Relaxed structures: La3In5

The amount of Ga in La3In5 was varied, by putting it in place of one In atom (site 2 of 3) in cells of 32 and 16 atoms. In each cell the atoms and the lattice relaxed.

La3In5 (Cmcm), relaxed in r2SCAN+SOC:
{"group": "Cmcm", "cell": {"a": 10.443, "b": 8.487, "c": 10.678}, "sites": [["In", "4c", 0, 0.4805, 0.75], ["In", "8f", 0, 0.1924, 0.5548], ["In", "8g", 0.2073, 0.2112, 0.75], ["La", "4c", 0, 0.1378, 0.25], ["La", "8e", 0.2033, 0.5, 0]]}

Ga substituting for In (site 2 of 3) in La3In5 (Cmcm), 5% Ga, relaxed in r2SCAN:
32
Lattice="0 8.4602 0.0175 -10.4174 0 0 -5.2087 -4.208 10.6475" pbc="T T T"
La -8.304 4.227 0.012
La -2.113 4.227 0.012
In -5.209 2.654 0.589
In -10.417 6.849 0.563
In -5.209 0.176 2.643
La -10.417 1.157 2.681
In -7.38 2.442 2.662
In -3.038 2.442 2.662
In -10.417 4.388 2.692
In -8.261 6.676 2.651
In -2.156 6.676 2.651
La -5.209 5.412 2.837
In -10.417 -1.648 4.742
In -5.209 2.548 4.736
La -7.308 -0.048 5.325
La -3.109 -0.048 5.325
La -12.58 4.251 5.343
La -8.255 4.251 5.343
In -10.417 1.655 5.906
Ga -5.209 5.967 5.988
La -5.209 3.13 7.937
In -13.523 -2.409 7.958
In -7.312 -2.409 7.958
La -10.417 -1.162 7.973
In -5.209 -0.127 7.978
In -12.578 1.791 7.999
In -8.257 1.791 7.999
In -10.417 4.064 7.98
In -5.209 -2.591 10.091
In -10.417 1.622 10.138
La -12.533 -4.189 10.623
La -8.302 -4.189 10.623

Ga substituting for In (site 2 of 3) in La3In5 (Cmcm), 5% Ga, relaxed in PBEsol:
32
Lattice="0 8.3473 0.0129 -10.2516 0 0 -5.1258 -4.1573 10.4826" pbc="T T T"
La -8.154 4.167 0.009
La -2.098 4.167 0.009
In -10.252 6.731 0.513
In -5.126 2.598 0.563
In -5.126 0.11 2.596
La -10.252 1.06 2.634
In -7.292 2.382 2.622
In -2.96 2.382 2.622
In -8.109 6.557 2.599
In -2.143 6.557 2.599
In -10.252 4.259 2.652
La -5.126 5.27 2.804
In -10.252 -1.653 4.697
In -5.126 2.481 4.683
La -7.21 -0.053 5.238
La -3.041 -0.053 5.238
La -12.404 4.196 5.258
La -8.099 4.196 5.258
In -10.252 1.656 5.779
Ga -5.126 5.898 5.873
In -13.275 -2.347 7.841
In -7.228 -2.347 7.841
La -5.126 3.162 7.8
In -10.252 4.071 7.849
La -10.252 -1.074 7.854
In -5.126 -0.06 7.85
In -12.401 1.787 7.873
In -8.102 1.787 7.873
In -5.126 -2.538 9.955
In -10.252 1.621 10.017
La -12.35 -4.138 10.459
La -8.153 -4.138 10.459

Ga substituting for In (site 2 of 3) in La3In5 (Cmcm), 5% Ga, relaxed in r2SCAN+SOC:
32
Lattice="0 8.4608 0.0181 -10.4143 0 0 -5.2072 -4.2076 10.6412" pbc="T T T"
La -8.302 4.227 0.012
La -2.113 4.227 0.012
In -5.207 2.654 0.59
In -10.414 6.85 0.564
In -5.207 0.178 2.642
La -10.414 1.157 2.679
In -7.375 2.441 2.661
In -3.039 2.441 2.661
In -10.414 4.39 2.691
In -8.261 6.676 2.651
In -2.153 6.676 2.651
La -5.207 5.413 2.833
In -10.414 -1.648 4.739
In -5.207 2.549 4.733
La -7.307 -0.046 5.322
La -3.107 -0.046 5.322
La -12.576 4.252 5.341
La -8.253 4.252 5.341
In -10.414 1.656 5.904
Ga -5.207 5.967 5.985
La -5.207 3.13 7.933
In -13.521 -2.409 7.954
In -7.308 -2.409 7.954
La -10.414 -1.161 7.969
In -5.207 -0.129 7.973
In -12.571 1.794 7.995
In -8.257 1.794 7.995
In -10.414 4.064 7.976
In -5.207 -2.591 10.084
In -10.414 1.622 10.131
La -12.529 -4.189 10.617
La -8.299 -4.189 10.617

Ga substituting for In (site 2 of 3) in La3In5 (Cmcm), 5% Ga, relaxed in HSE06:
32
Lattice="0 8.4489 0.0055 -10.3603 0 0 -5.1802 -4.2175 10.6931" pbc="T T T"
La -8.262 4.22 0.008
La -2.098 4.22 0.008
In -10.36 6.845 0.548
In -5.18 2.653 0.576
In -5.18 0.161 2.648
In -8.204 6.69 2.65
In -2.157 6.69 2.65
La -10.36 1.143 2.685
In -7.35 2.458 2.67
In -3.011 2.458 2.67
In -10.36 4.37 2.691
La -5.18 5.39 2.833
In -10.36 -1.633 4.771
In -5.18 2.558 4.763
La -7.255 -0.057 5.346
La -3.106 -0.057 5.346
La -12.495 4.238 5.356
La -8.226 4.238 5.356
In -10.36 1.625 5.915
Ga -5.18 5.917 5.988
In -13.434 -2.437 7.993
In -7.286 -2.437 7.993
La -10.36 -1.163 8.006
In -5.18 -0.127 8.016
In -12.521 1.753 8.028
In -8.2 1.753 8.028
La -5.18 3.122 7.968
In -10.36 4.058 8.008
In -5.18 -2.604 10.139
In -10.36 1.602 10.182
La -12.46 -4.197 10.666
La -8.26 -4.197 10.666

Ga substituting for In (site 2 of 3) in La3In5 (Cmcm), 5% Ga, relaxed in HISS:
32
Lattice="0 8.4419 0.0113 -10.3507 0 0 -5.1754 -4.2068 10.6921" pbc="T T T"
La -8.261 4.218 0.011
La -2.09 4.218 0.011
In -5.175 2.66 0.591
In -10.351 6.85 0.568
In -5.175 0.183 2.654
La -10.351 1.164 2.688
In -7.328 2.466 2.671
In -3.023 2.466 2.671
In -10.351 4.389 2.698
In -8.21 6.695 2.656
In -2.141 6.695 2.656
La -5.175 5.405 2.832
In -10.351 -1.625 4.758
In -5.175 2.561 4.753
La -7.249 -0.052 5.348
La -3.102 -0.052 5.348
La -12.482 4.238 5.36
La -8.219 4.238 5.36
In -10.351 1.624 5.931
Ga -5.175 5.917 6.006
In -13.438 -2.439 7.992
In -7.263 -2.439 7.992
La -10.351 -1.175 8.006
In -5.175 -0.143 8.014
In -12.495 1.748 8.03
In -8.206 1.748 8.03
La -5.175 3.105 7.973
In -10.351 4.04 8.009
In -5.175 -2.606 10.127
In -10.351 1.596 10.169
La -12.443 -4.187 10.665
La -8.259 -4.187 10.665

Ga substituting for In (site 2 of 3) in La3In5 (Cmcm), 10% Ga, relaxed in r2SCAN:
16
Lattice="5.1946 -4.2338 -0.0129 5.1946 4.2338 0.0129 0 0.0328 10.5881" pbc="T T T"
In 5.195 2.666 0.567
In 5.195 0.152 2.639
In 3.027 2.433 2.618
In 7.362 2.433 2.618
La 5.195 -3.071 2.822
In 5.195 2.519 4.696
La 3.063 -0.033 5.295
La 7.327 -0.033 5.295
Ga 5.195 -2.466 5.941
In 3.093 -2.407 7.908
In 7.296 -2.407 7.908
In 5.195 -0.123 7.906
La 5.195 3.138 7.872
In 5.195 -2.601 10.078
La 3.084 0.048 10.565
La 7.305 0.048 10.565

Ga substituting for In (site 2 of 3) in La3In5 (Cmcm), 10% Ga, relaxed in PBEsol:
16
Lattice="5.1092 -4.175 -0.0112 5.1092 4.175 0.0112 0 0.0287 10.4319" pbc="T T T"
In 5.109 2.613 0.529
In 5.109 0.086 2.602
In 2.957 2.374 2.574
In 7.262 2.374 2.574
La 5.109 -3.098 2.792
In 5.109 2.451 4.657
La 2.984 -0.034 5.214
La 7.234 -0.034 5.214
Ga 5.109 -2.42 5.824
In 3.018 -2.347 7.798
In 7.201 -2.347 7.798
In 5.109 -0.058 7.778
La 5.109 3.164 7.753
In 5.109 -2.55 9.967
La 3.022 0.042 10.407
La 7.196 0.042 10.407

Ga substituting for In (site 2 of 3) in La3In5 (Cmcm), 10% Ga, relaxed in r2SCAN+SOC:
16
Lattice="5.1933 -4.2311 -0.0138 5.1933 4.2311 0.0138 0 0.0352 10.5889" pbc="T T T"
In 5.193 2.666 0.568
In 5.193 0.159 2.64
In 3.03 2.434 2.62
In 7.357 2.434 2.62
La 5.193 -3.065 2.817
In 5.193 2.522 4.699
La 3.062 -0.032 5.296
La 7.325 -0.032 5.296
Ga 5.193 -2.466 5.938
In 3.095 -2.406 7.907
In 7.291 -2.406 7.907
In 5.193 -0.128 7.907
La 5.193 3.134 7.876
In 5.193 -2.598 10.076
La 3.085 0.05 10.566
La 7.302 0.05 10.566

Ga substituting for In (site 2 of 3) in La3In5 (Cmcm), 10% Ga, relaxed in HSE06:
16
Lattice="5.1651 -4.2252 -0.0044 5.1651 4.2252 0.0044 0 0.0114 10.6344" pbc="T T T"
In 5.165 2.665 0.553
In 5.165 0.141 2.647
In 3.001 2.447 2.624
In 7.329 2.447 2.624
La 5.165 -3.078 2.829
In 5.165 2.532 4.723
La 3.064 -0.045 5.318
La 7.266 -0.045 5.318
Ga 5.165 -2.514 5.957
La 5.165 3.12 7.907
In 3.059 -2.437 7.95
In 7.271 -2.437 7.95
In 5.165 -0.13 7.95
In 5.165 -2.619 10.134
La 3.072 0.028 10.613
La 7.258 0.028 10.613

Ga substituting for In (site 2 of 3) in La3In5 (Cmcm), 10% Ga, relaxed in HISS:
16
Lattice="5.1605 -4.2226 -0.0072 5.1605 4.2226 0.0072 0 0.0183 10.6379" pbc="T T T"
In 5.161 2.67 0.569
In 3.011 2.457 2.628
In 7.31 2.457 2.628
In 5.161 0.165 2.651
La 5.161 -3.057 2.82
In 5.161 2.538 4.716
La 3.063 -0.041 5.32
La 7.258 -0.041 5.32
Ga 5.161 -2.511 5.97
In 3.072 -2.439 7.948
In 7.249 -2.439 7.948
La 5.161 3.105 7.917
In 5.161 -0.148 7.951
In 5.161 -2.617 10.119
La 3.074 0.035 10.617
La 7.247 0.035 10.617
